Relaxed structures: SrCaAg2

In SrCaAg2, every Ag atom was replaced by Cu, Cd or Au. Each began in the structure of SrCaAg2, and the atoms and the lattice relaxed within its symmetry.

SrCaAg2 (Fm-3m), relaxed in PBEsol (our DFT code):
{"group": "Fm-3m", "cell": {"a": 7.496}, "sites": [["Ag", "8c", 0.25, 0.25, 0.25], ["Ca", "4b", 0, 0, 0.5], ["Sr", "4a", 0, 0, 0]]}

SrCaAg2 (Fm-3m), relaxed in LDA (VASP):
{"group": "Fm-3m", "cell": {"a": 7.359}, "sites": [["Ag", "8c", 0.25, 0.25, 0.25], ["Ca", "4b", 0, 0, 0.5], ["Sr", "4a", 0, 0, 0]]}

SrCaAg2 (Fm-3m), relaxed in optPBE-vdW (VASP):
{"group": "Fm-3m", "cell": {"a": 7.657}, "sites": [["Ag", "8c", 0.25, 0.25, 0.25], ["Ca", "4b", 0, 0, 0.5], ["Sr", "4a", 0, 0, 0]]}

SrCaAg2 (Fm-3m), relaxed in r2SCAN+SOC (our DFT code):
{"group": "Fm-3m", "cell": {"a": 7.6}, "sites": [["Ag", "8c", 0.25, 0.25, 0.25], ["Ca", "4b", 0, 0, 0.5], ["Sr", "4a", 0, 0, 0]]}

SrCaAg2 (Fm-3m), relaxed in HSE06 (our DFT code):
{"group": "Fm-3m", "cell": {"a": 7.726}, "sites": [["Ag", "8c", 0.25, 0.25, 0.25], ["Ca", "4b", 0, 0, 0.5], ["Sr", "4a", 0, 0, 0]]}

SrCaCu2 (Fm-3m), relaxed in PBEsol (our DFT code):
{"group": "Fm-3m", "cell": {"a": 7.196}, "sites": [["Ca", "4b", 0, 0, 0.5], ["Cu", "8c", 0.25, 0.25, 0.25], ["Sr", "4a", 0, 0, 0]]}

SrCaCu2 (Fm-3m), relaxed in LDA (VASP):
{"group": "Fm-3m", "cell": {"a": 7.072}, "sites": [["Ca", "4b", 0, 0, 0.5], ["Cu", "8c", 0.25, 0.25, 0.25], ["Sr", "4a", 0, 0, 0]]}

SrCaCu2 (Fm-3m), relaxed in optPBE-vdW (VASP):
{"group": "Fm-3m", "cell": {"a": 7.364}, "sites": [["Ca", "4b", 0, 0, 0.5], ["Cu", "8c", 0.25, 0.25, 0.25], ["Sr", "4a", 0, 0, 0]]}

SrCaCu2 (Fm-3m), relaxed in r2SCAN+SOC (our DFT code):
{"group": "Fm-3m", "cell": {"a": 7.295}, "sites": [["Ca", "4b", 0, 0, 0.5], ["Cu", "8c", 0.25, 0.25, 0.25], ["Sr", "4a", 0, 0, 0]]}

SrCaCu2 (Fm-3m), relaxed in HSE06 (our DFT code):
{"group": "Fm-3m", "cell": {"a": 7.459}, "sites": [["Ca", "4b", 0, 0, 0.5], ["Cu", "8c", 0.25, 0.25, 0.25], ["Sr", "4a", 0, 0, 0]]}

SrCaCd2 (Fm-3m), relaxed in r2SCAN (our DFT code):
{"group": "Fm-3m", "cell": {"a": 7.868}, "sites": [["Ca", "4b", 0, 0, 0.5], ["Cd", "8c", 0.25, 0.25, 0.25], ["Sr", "4a", 0, 0, 0]]}

SrCaCd2 (Fm-3m), relaxed in PBEsol (our DFT code):
{"group": "Fm-3m", "cell": {"a": 7.758}, "sites": [["Ca", "4b", 0, 0, 0.5], ["Cd", "8c", 0.25, 0.25, 0.25], ["Sr", "4a", 0, 0, 0]]}

SrCaCd2 (Fm-3m), relaxed in LDA (VASP):
{"group": "Fm-3m", "cell": {"a": 7.624}, "sites": [["Ca", "4b", 0, 0, 0.5], ["Cd", "8c", 0.25, 0.25, 0.25], ["Sr", "4a", 0, 0, 0]]}

SrCaCd2 (Fm-3m), relaxed in optPBE-vdW (VASP):
{"group": "Fm-3m", "cell": {"a": 7.911}, "sites": [["Ca", "4b", 0, 0, 0.5], ["Cd", "8c", 0.25, 0.25, 0.25], ["Sr", "4a", 0, 0, 0]]}

SrCaCd2 (Fm-3m), relaxed in r2SCAN+SOC (our DFT code):
{"group": "Fm-3m", "cell": {"a": 7.865}, "sites": [["Ca", "4b", 0, 0, 0.5], ["Cd", "8c", 0.25, 0.25, 0.25], ["Sr", "4a", 0, 0, 0]]}

SrCaCd2 (Fm-3m), relaxed in HSE06 (our DFT code):
{"group": "Fm-3m", "cell": {"a": 7.951}, "sites": [["Ca", "4b", 0, 0, 0.5], ["Cd", "8c", 0.25, 0.25, 0.25], ["Sr", "4a", 0, 0, 0]]}

SrCaAu2 (Fm-3m), relaxed in PBEsol (our DFT code):
{"group": "Fm-3m", "cell": {"a": 7.339}, "sites": [["Au", "8c", 0.25, 0.25, 0.25], ["Ca", "4b", 0, 0, 0.5], ["Sr", "4a", 0, 0, 0]]}

SrCaAu2 (Fm-3m), relaxed in LDA (VASP):
{"group": "Fm-3m", "cell": {"a": 7.237}, "sites": [["Au", "8c", 0.25, 0.25, 0.25], ["Ca", "4b", 0, 0, 0.5], ["Sr", "4a", 0, 0, 0]]}

SrCaAu2 (Fm-3m), relaxed in optPBE-vdW (VASP):
{"group": "Fm-3m", "cell": {"a": 7.501}, "sites": [["Au", "8c", 0.25, 0.25, 0.25], ["Ca", "4b", 0, 0, 0.5], ["Sr", "4a", 0, 0, 0]]}

SrCaAu2 (Fm-3m), relaxed in r2SCAN+SOC (our DFT code):
{"group": "Fm-3m", "cell": {"a": 7.406}, "sites": [["Au", "8c", 0.25, 0.25, 0.25], ["Ca", "4b", 0, 0, 0.5], ["Sr", "4a", 0, 0, 0]]}

SrCaAu2 (Fm-3m), relaxed in HSE06 (our DFT code):
{"group": "Fm-3m", "cell": {"a": 7.511}, "sites": [["Au", "8c", 0.25, 0.25, 0.25], ["Ca", "4b", 0, 0, 0.5], ["Sr", "4a", 0, 0, 0]]}

SrCaCd2 (Fm-3m), held on the lattice of SrCaAg2, relaxed in r2SCAN (our DFT code):
{"group": "Fm-3m", "cell": {"a": 7.602}, "sites": [["Ca", "4b", 0, 0, 0.5], ["Cd", "8c", 0.25, 0.25, 0.25], ["Sr", "4a", 0, 0, 0]]}

SrCaCd2 (Fm-3m), held on the lattice of SrCaAg2, relaxed in PBEsol (our DFT code):
{"group": "Fm-3m", "cell": {"a": 7.496}, "sites": [["Ca", "4b", 0, 0, 0.5], ["Cd", "8c", 0.25, 0.25, 0.25], ["Sr", "4a", 0, 0, 0]]}

SrCaCd2 (Fm-3m), held on the lattice of SrCaAg2, relaxed in LDA (VASP):
{"group": "Fm-3m", "cell": {"a": 7.359}, "sites": [["Ca", "4b", 0, 0, 0.5], ["Cd", "8c", 0.25, 0.25, 0.25], ["Sr", "4a", 0, 0, 0]]}

SrCaCd2 (Fm-3m), held on the lattice of SrCaAg2, relaxed in optPBE-vdW (VASP):
{"group": "Fm-3m", "cell": {"a": 7.657}, "sites": [["Ca", "4b", 0, 0, 0.5], ["Cd", "8c", 0.25, 0.25, 0.25], ["Sr", "4a", 0, 0, 0]]}

SrCaCd2 (Fm-3m), held on the lattice of SrCaAg2, relaxed in r2SCAN+SOC (our DFT code):
{"group": "Fm-3m", "cell": {"a": 7.6}, "sites": [["Ca", "4b", 0, 0, 0.5], ["Cd", "8c", 0.25, 0.25, 0.25], ["Sr", "4a", 0, 0, 0]]}

SrCaCd2 (Fm-3m), held on the lattice of SrCaAg2, relaxed in HSE06 (our DFT code):
{"group": "Fm-3m", "cell": {"a": 7.725}, "sites": [["Ca", "4b", 0, 0, 0.5], ["Cd", "8c", 0.25, 0.25, 0.25], ["Sr", "4a", 0, 0, 0]]}
